Trigonal Pt3Si2 from first principles

Pt3Si2 was built from Ir3Si2 (P-3m1) by replacing Ir by Pt.

How was it computed?
Structure relaxed by r2SCAN in our DFT code. Relaxed separately: PBEsol (our DFT code).

Computing times, on virtual CPUs of a shared AMD EPYC server
Method | k-points | One run
r2SCAN (our DFT code) | 10×10×7 | 32 s on 1 CPU
PBEsol (our DFT code) | 10×10×7 | 18 s on 1 CPU
MS-PBEl (VASP) | 10×10×7 | not given
SCAN (VASP) | 10×10×7 | not given
HSE06 (our DFT code) | 8×8×6 | 39 s on 4 CPUs
RPA@r2SCAN (VASP) | n/a | not given
One run is the wall time to compute the 5-atom cell from scratch, at fixed geometry with those k-points, plus any analysis of its bands, orbitals and charges, which differs between methods. The RPA's time for a cell covers about twenty starts of its program, on the primitive cell and several k-meshes, which count as one run.

A machine-learned potential finds that this structure, once disturbed, distorts and gains at least 113 meV per atom. The plasma energy is the unscreened one, from the bands' slopes on the Fermi surface, which was sampled on a fine grid of its own, and not on the k-mesh. It is not the plasmon's energy, which is shifted by transitions between bands. Among metals that have been measured, Drude fits to optical data mostly come within 10% of such values for simple and noble metals. They are up to about 40% lower for transition metals and their compounds, and lower still for strongly correlated ones. The mean over directions is a root mean square. Spin-orbit coupling can matter with Pt: in tests on metals with 5d elements, it lowered the plasma energy by 5% typically and 17% at most. The product ρλ of resistivity and mean free path follows from the Fermi surface alone, which was sampled on a fine grid of its own, and not on the k-mesh. It assumes one mean free path λ for all electrons, and gives neither ρ nor λ by itself. The smaller it is, the less resistivity a thin film's or wire's surfaces add. As a guide to real films it is rough: among metals that have been measured, fits to resistivity against thickness match it for some, and are larger for most, at times tenfold. The mean over directions is a harmonic one. Spin-orbit coupling can matter with Pt: in tests on W and Pt, it raised ρλ by 10 to 25%.

Where are the atoms?
Trigonal, P-3m1 (No. 164), with a = 4.098 Å, c = 5.509 Å
Si 2d (2/3, 1/3, 0.308)
Pt 1a (0, 0, 0), 2d (1/3, 2/3, 0.252)

What is known of its stability?
At 0 K, PBEsol finds it unstable against strain. The RPA's numerical error is about 5 meV per atom in a crystal with a clear gap and 15 in one without, or at times three times that, so it doesn't resolve smaller differences. In RPA@r2SCAN (VASP), at the r2SCAN geometry, this crystal's formation energy from the elements is −0.454 eV/atom.

What does the calculation predict?
Property | Method and value
Formation energy (eV/atom) | r2SCAN gives −0.537, PBEsol gives −0.550
Volume per atom (Å³) | r2SCAN gives 16.02, PBEsol gives 15.75
Drude plasma energy (mean over directions), in eV | r2SCAN gives 7.34, PBEsol gives 7.18
Resistivity times mean free path, ρλ (mean over directions), in 10⁻¹⁶ Ω m² | r2SCAN gives 9.03, PBEsol gives 8.92

It has no band gap in r2SCAN. It has none in HSE06 either.